Relaxed structures: Mo4S5Se3

In Mo4S5Se3, a fraction x of the Mo atoms was replaced by Re. Every composition used one cell of 12 atoms with 4 of these sites, and the atoms and the lattice relaxed.

Re2Mo2S5Se3 (Pm), relaxed in PBE+D3(BJ) (VASP):
{"group": "Pm", "cell": {"a": 5.493, "b": 3.154, "c": 12.385, "beta": 90.27}, "sites": [["Mo", "1a", 0.1772, 0, 0.2569], ["Mo", "1a", 0.8199, 0, 0.7401], ["Re", "1b", 0.3557, 0.5, 0.7402], ["Re", "1b", 0.6475, 0.5, 0.2567], ["S", "1a", 0.1695, 0, 0.6208], ["S", "1a", 0.8283, 0, 0.1337], ["S", "1a", 0.8306, 0, 0.3787], ["S", "1b", 0.3307, 0.5, 0.3855], ["S", "1b", 0.6698, 0.5, 0.6108], ["Se", "1a", 0.1696, 0, 0.8784], ["Se", "1b", 0.3267, 0.5, 0.1108], ["Se", "1b", 0.6745, 0.5, 0.8874]]}
